In2AsAlN4 (I-42m)

This crystal was modelled from In2GaAlN4 (I-4; itself made from InAlN2 by substitution) by rearranging the Ga and In atoms into a pattern of space group I-42m, then replacing Ga by As.

Method
Structure relaxed by PBE in the program Quantum ESPRESSO. Also run on that structure: mBJ (VASP). Relaxed separately: the machine-learned potential PET-MAD-S 1.6.

Computing times, on virtual CPUs of a shared server
Method | k-points | One run
PBE (Quantum ESPRESSO) | 7×7×7 | 2.3 min on 2 CPUs
mBJ (VASP) | 7×7×7 | not given
PET-MAD-S 1.6 | n/a | under 1 s on 1 CPU
One run is the wall time to compute the 8-atom cell from scratch, at fixed geometry with those k-points, plus any analysis of its bands, orbitals and charges, which differs between methods.

A machine-learned potential finds that this structure, once disturbed, distorts and gains at least 72 meV per atom.

Structure
data_In2AsAlN4
_symmetry_space_group_name_H-M 'I-42m'
_symmetry_Int_Tables_number 121
_cell_length_a 4.904
_cell_length_b 4.904
_cell_length_c 9.61
_cell_angle_alpha 90
_cell_angle_beta 90
_cell_angle_gamma 90
loop_
_atom_site_label
_atom_site_fract_x
_atom_site_fract_y
_atom_site_fract_z
N1 0.2726 0.2726 0.1138
Al1 0 0 0.5
In1 0 0.5 0.25
As1 0 0 0

Al has 4 N at 1.92 Å; In has 4 N at 2.18 Å; As has 4 N at 2.18 Å.

Stability
At 0 K, PET-MAD-S 1.6 finds it unstable, with imaginary vibration at the zone centre (down to 121i cm⁻¹). In PBE it is unstable against its elements.

Properties
Method | Band gap (eV) | Formation energy (eV/atom) | Volume per atom (Å³)
PBE | 0.00 | 0.036 | 14.45
mBJ | 0.27 | n/a | n/a
PET-MAD-S 1.6 | n/a | −0.103 | 13.96

It has no band gap in PBE.